Relaxed structures: TaRuCo2

Shear strain was applied to TaRuCo2 between [001] and [110]. The strain is the decrease of the right angle between them, in hundredths of a radian. Only the atoms relaxed in the strained cells.

TaRuCo2 (P4/mmm), +1.5% shear strain between [001] and [110], relaxed in PBE (ABINIT):
{"group": "C2/m", "cell": {"a": 5.29, "b": 5.289, "c": 3.717, "beta": 90.86}, "sites": [["Co", "4f", 0.25, 0.25, 0.5], ["Ru", "2b", 0, 0.5, 0], ["Ta", "2a", 0, 0, 0]]}

TaRuCo2 (P4/mmm), +3% shear strain between [001] and [110], relaxed in PBE (ABINIT):
{"group": "C2/m", "cell": {"a": 5.29, "b": 5.289, "c": 3.718, "beta": 91.72}, "sites": [["Co", "4f", 0.25, 0.25, 0.5], ["Ru", "2b", 0, 0.5, 0], ["Ta", "2a", 0, 0, 0]]}

TaRuCo2 (P4/mmm), +4.5% shear strain between [001] and [110], relaxed in PBE (ABINIT):
{"group": "C2/m", "cell": {"a": 5.291, "b": 5.289, "c": 3.718, "beta": 92.58}, "sites": [["Co", "4f", 0.25, 0.25, 0.5], ["Ru", "2b", 0, 0.5, 0], ["Ta", "2a", 0, 0, 0]]}
